Crystal record: K2MnReF12 (R-3m)

K2MnReF12 was modelled from CsReF6 (R-3) by replacing Cs by K, then replacing 50% of the Re by Mn in an ordered pattern.

Structure relaxed by r2SCAN in the program VASP. Also run on that structure: the hybrid HSE06 (VASP). Relaxed separately: PBEsol (VASP).

Computing times, on virtual CPUs of a shared Intel Xeon server
Method | k-points | One run
r2SCAN (VASP) | 6×6×6 | not given
r2SCAN (GPAW) | 6×6×6 | 11 min on 8 CPUs
PBEsol (VASP) | 6×6×6 | not given
MS-PBEl (VASP) | 6×6×6 | not given
HSE06 (VASP) | 3×3×3 | not given
One run is the wall time to compute the 16-atom cell from scratch, at fixed geometry with those k-points, plus any analysis of its bands, orbitals and charges, which differs between methods.

Spin-orbit coupling is left out of the properties listed below, though the crystal holds Re. The formation energy's elemental references include antiferromagnetic fcc Mn. Bulk K2MnReF12 was computed with parallel spins. At its relaxed geometry under PBEsol, one antiparallel start ends about 20 meV per magnetic atom higher, and no other order was tried.

The crystal is trigonal (R-3m). Its primitive cell in extended XYZ format, in Å:
16
Lattice="0 4.2529 4.8608 3.6831 2.1265 -4.8608 -3.6831 2.1265 -4.8608" pbc="T T T"
F 0 5.727 -5.011
F 0 1.52 -2.589
F 0 7.032 -2.28
F 0 2.733 0.158
F -1.276 3.516 -5.011
F 2.367 5.62 -2.589
F -2.407 2.863 -2.28
F 1.316 5.013 0.158
F 1.276 3.516 -5.011
F -2.367 5.62 -2.589
F 2.407 2.863 -2.28
F -1.316 5.013 0.158
K 0 4.253 -9.447
K 0 4.253 -2.705
Mn 0 4.253 -6.076
Re 0 4.253 1.215

At 0 K, the machine-learned potential SevenNet-0 finds it unstable, with imaginary vibration at the zone centre (down to 36i cm⁻¹).

Property | Method and value
Band gap (eV) | r2SCAN gives 0.50, HSE06 gives 1.92, PBEsol gives 0.04
Formation energy (eV/atom) | r2SCAN gives −2.625, PBEsol gives −2.394
Spin moment per atom (μB) | r2SCAN gives 0.25, HSE06 gives 0.25, PBEsol gives 0.25
Volume per atom (Å³) | r2SCAN gives 14.28, PBEsol gives 14.74

In r2SCAN the valence edge is mainly Re d and F p; the conduction edge is mainly Re d and F p.